LaLuB6C6 (R3m)

LaLuB6C6 was modelled from LaB3C3 (R3m; itself made from LaB6 by substitution) by replacing 50% of the La by Y in an ordered pattern, then replacing Y by Lu.

Method
GPAW relaxed the cell in PBEsol, with GPAW's PBE PAW data sets, plane waves to 550 eV, Gaussian smearing of 0.1 eV.

Computing times, on virtual CPUs of a shared server
Method | k-points | One run
PBEsol (GPAW) | 7×7×7 | 3.1 min on 4 CPUs
One run is the wall time to compute the 14-atom cell from scratch, at fixed geometry with those k-points, plus any analysis of its bands, orbitals and charges, which differs between methods.

A machine-learned potential finds that this structure, once disturbed, distorts and gains at least 30 meV per atom. The density of states is a broadened average over interpolated bands, and can be 20% or more from the value at the Fermi level itself. The formation energy's elemental references include diamond-cubic C.

Properties
Method | Formation energy (eV/atom) | Volume per atom (Å³) | Density of states within 0.4 eV of E_F (states/eV per atom)
PBEsol | −0.045 | 9.60 | 0.22

It has no band gap in PBEsol. The machine-learned potential MACE-MPA-0 has no result, as it relaxes the crystal to another structure.

Structure
Trigonal, R3m (No. 160, hexagonal axes), with a = 6.099 Å, c = 12.515 Å
B 9b (0.4238, 0.2119, 0.1109), 9b (0.1117, 0.2234, 0.2820)
C 9b (0.5240, 0.0480, 0.0499), 9b (0.2939, 0.1470, 0.2194)
Lu 3a (0, 0, 0.9981)
La 3a (0, 0, 0.5152)